Relaxed structures: HgTe

In HgTe, one Te atom in 12 was replaced by As, Se or I. All runs used one cell of 24 atoms, in which the atoms and the lattice relaxed.

As substituting for Te in HgTe (P3221), 1 in 12, relaxed in r2SCAN:
24
Lattice="4.6541 -7.9667 -0.0009 4.6541 7.9667 0.0009 0 0.0009 10.2373" pbc="T T T"
Hg 3.118 0 0
Hg 7.796 0 0
Hg 5.459 3.971 0.03
Te 3.509 -5.898 1.737
Te 1.14 -1.875 1.72
Te 5.769 -1.9 1.713
Te 3.456 2.088 1.711
Hg 5.432 1.351 3.417
Hg 3.099 5.262 3.38
Hg 0.752 1.131 3.49
Hg 3.037 -2.326 3.684
Te 4.72 -3.956 5.111
As 2.353 0 5.119
Te 7.067 0 5.119
Te 4.72 3.957 5.127
Hg 3.037 2.327 6.554
Hg 0.752 -1.13 6.747
Hg 5.432 -1.35 6.82
Hg 3.099 -5.261 6.858
Te 3.456 -2.087 8.526
Te 1.14 1.876 8.517
Te 5.769 1.9 8.524
Te 3.509 5.899 8.5
Hg 5.459 -3.97 10.207

As substituting for Te in HgTe (P3221), 1 in 12, relaxed in PBE:
24
Lattice="4.7344 -8.0682 -0.0085 4.7344 8.0682 0.0085 0 0.0108 10.2545" pbc="T T T"
Hg 3.158 0 0
Hg 7.891 0 0
Hg 5.52 4.022 0.025
Te 3.575 -5.974 1.734
Te 1.157 -1.892 1.711
Te 5.878 -1.92 1.719
Te 3.533 2.119 1.713
Hg 5.55 1.396 3.423
Hg 3.167 5.341 3.389
Hg 0.769 1.14 3.489
Hg 3.078 -2.361 3.679
Te 4.795 -3.996 5.107
As 2.399 0.005 5.127
Te 7.197 0.005 5.127
Te 4.795 4.006 5.147
Hg 3.078 2.372 6.576
Hg 5.55 -1.385 6.832
Hg 0.769 -1.129 6.765
Hg 3.167 -5.33 6.866
Te 3.533 -2.108 8.541
Te 1.157 1.903 8.544
Te 5.878 1.931 8.536
Te 3.575 5.984 8.52
Hg 5.52 -4.011 10.229

Se substituting for Te in HgTe (P3221), 1 in 12, relaxed in r2SCAN:
24
Lattice="4.6957 -8.0507 -0.0381 4.6957 8.0507 0.0381 0 0.0477 10.3663" pbc="T T T"
Hg 3.268 0 0
Hg 7.971 0 0
Hg 5.62 4.031 0.04
Te 3.576 -6.017 1.737
Te 5.872 -1.95 1.671
Te 1.16 -1.944 1.728
Te 3.482 2.051 1.75
Hg 3.038 -2.79 3.463
Hg 0.742 1.136 3.512
Hg 5.367 1.226 3.484
Hg 3.059 5.26 3.458
Te 4.737 -3.983 5.179
Se 2.291 0.024 5.183
Te 7.076 0.024 5.183
Te 4.737 4.031 5.187
Hg 3.059 -5.212 6.908
Hg 5.367 -1.179 6.882
Hg 0.742 -1.089 6.855
Hg 3.038 2.838 6.903
Te 3.482 -2.004 8.617
Te 1.16 1.992 8.639
Te 3.576 6.064 8.629
Te 5.872 1.998 8.695
Hg 5.62 -3.983 10.326

Se substituting for Te in HgTe (P3221), 1 in 12, relaxed in PBE:
24
Lattice="4.7912 -8.1724 -0.0579 4.7912 8.1724 0.0579 0 0.0738 10.3915" pbc="T T T"
Hg 3.341 0 0
Hg 8.106 0 0
Hg 5.716 4.09 0.043
Te 3.664 -6.109 1.719
Te 1.191 -1.978 1.715
Te 6.007 -1.977 1.665
Te 3.569 2.083 1.75
Hg 3.087 -2.84 3.458
Hg 0.755 1.155 3.517
Hg 5.486 1.269 3.494
Hg 3.13 5.356 3.474
Te 4.819 -4.027 5.181
Se 2.319 0.037 5.196
Te 7.213 0.037 5.196
Te 4.819 4.101 5.211
Hg 3.13 -5.282 6.917
Hg 5.486 -1.195 6.897
Hg 0.755 -1.081 6.875
Hg 3.087 2.914 6.933
Te 3.569 -2.009 8.641
Te 1.191 2.052 8.676
Te 6.007 2.051 8.727
Te 3.664 6.182 8.672
Hg 5.716 -4.017 10.349

I substituting for Te in HgTe (P3221), 1 in 12, relaxed in r2SCAN:
24
Lattice="4.592 -8.1051 0.0901 4.592 8.1051 -0.0901 0 -0.1097 10.5689" pbc="T T T"
Hg 2.885 0 0
Hg 7.765 0 0
Hg 5.506 4.061 0.008
Te 7.835 2.071 1.728
Te 5.67 6.159 1.727
Te 5.67 -2.051 1.815
Te 3.445 2.054 1.754
Hg 5.57 -6.181 3.396
Hg 3.113 -2.9 3.385
Hg 5.372 1.165 3.467
Hg 7.615 -2.704 3.656
Te 4.663 3.938 5.229
Te 4.663 -4.047 5.34
I 2.037 -0.055 5.284
Te 6.969 -0.055 5.284
Hg 7.615 2.594 6.913
Hg 5.372 -1.275 7.102
Hg 3.113 2.79 7.184
Hg 5.57 6.071 7.173
Te 5.67 -6.268 8.842
Te 3.445 -2.164 8.815
Te 7.835 -2.18 8.841
Te 5.67 1.941 8.754
Hg 5.506 -4.17 10.561

I substituting for Te in HgTe (P3221), 1 in 12, relaxed in PBE:
24
Lattice="4.6591 -8.2938 0.1186 4.6591 8.2938 -0.1186 0 -0.1492 10.591" pbc="T T T"
Hg 2.933 0 0
Hg 7.853 0 0
Hg 5.605 4.129 0.017
Te 7.944 2.099 1.731
Te 5.757 6.262 1.725
Te 5.757 -2.111 1.83
Te 3.47 2.079 1.766
Hg 5.635 -6.337 3.447
Hg 3.191 -2.981 3.379
Hg 5.471 1.193 3.448
Hg 7.757 -2.75 3.675
Te 4.723 4.009 5.229
I 1.998 -0.075 5.296
Te 7.048 -0.075 5.296
Te 4.723 -4.158 5.362
Hg 7.757 2.601 6.916
Hg 5.471 -1.342 7.143
Hg 5.635 6.187 7.144
Hg 3.191 2.832 7.212
Te 3.47 -2.229 8.826
Te 5.757 1.962 8.761
Te 5.757 -6.412 8.866
Te 7.944 -2.248 8.86
Hg 5.605 -4.278 10.575
